Crystal record: MgNbCo2 (Fm-3m)

This crystal was derived from MgZrCo2 (Fm-3m) by replacing Zr by Nb.

Method
Structure relaxed by r2SCAN in the program VASP. Relaxed separately: PBEsol (VASP) and the machine-learned potential PET-OMat-S.

Computing times, on virtual CPUs of a shared Intel Xeon server
Method | k-points | One run
r2SCAN (VASP) | 10×10×10 | not given
r2SCAN (GPAW) | 10×10×10 | 7.6 min on 8 CPUs
PBEsol (VASP) | 10×10×10 | not given
r2SCAN+SOC (VASP) | 10×10×10 | not given
MS1 (VASP) | 10×10×10 | not given
LAK (VASP) | 10×10×10 | not given
PET-OMat-S | n/a | under 1 s on 1 CPU
PBEsol+DMFT (w2dynamics) | 18×18×18 | not given
One run is the wall time to compute the 4-atom cell from scratch, at fixed geometry with those k-points, plus any analysis of its bands, orbitals and charges, which differs between methods. DMFT's k-points and times are for primitive cells, which can have fewer atoms, and one run covers its bands and all the iterations of its loop.

r2SCAN tends to overstate a metal's moments. Bulk MgNbCo2 was computed with parallel spins. At its relaxed geometry under PBEsol, the lower of two antiparallel starts ends within 15 meV per magnetic atom, so the true order is left open. That test may not hold for r2SCAN, which finds much larger moments.

Structure
data_MgNbCo2
_symmetry_space_group_name_H-M 'Fm-3m'
_symmetry_Int_Tables_number 225
_cell_length_a 6.018
_cell_length_b 6.018
_cell_length_c 6.018
_cell_angle_alpha 90
_cell_angle_beta 90
_cell_angle_gamma 90
loop_
_atom_site_label
_atom_site_fract_x
_atom_site_fract_y
_atom_site_fract_z
Mg1 0 0 0
Co1 0.25 0.25 0.25
Nb1 0 0 0.5

Properties
Property | r2SCAN | PBEsol | PET-OMat-S
Formation energy (eV/atom) | −0.052 | −0.073 | −0.072
Spin moment per atom (μB) | 0.26 | 0.25 | n/a
Volume per atom (Å³) | 13.62 | 13.28 | 13.83
Bulk modulus (GPa) | 159 | 172 | 152

It has no band gap in r2SCAN, and the states at the Fermi level are mainly Co d and Nb d. LDA in the program GPAW disagrees on the spin moment per atom, giving 0.06 μB. The hybrid HSEsol in the program VASP has no result, as it failed a test of convergence. Dynamical mean-field theory (PBEsol+DMFT in w2dynamics; U = 7.3 eV and J = 0.88 eV on Co d; U = 3 eV and J = 0.48 eV on Nb d) describes the paramagnet at 600 K. Such results depend on U and J. The paramagnet is a Fermi liquid. It has a mass enhancement of 1.8 and no large unscreened d moment.

Stability
At 0 K, PBEsol finds no imaginary vibration at the zone centre.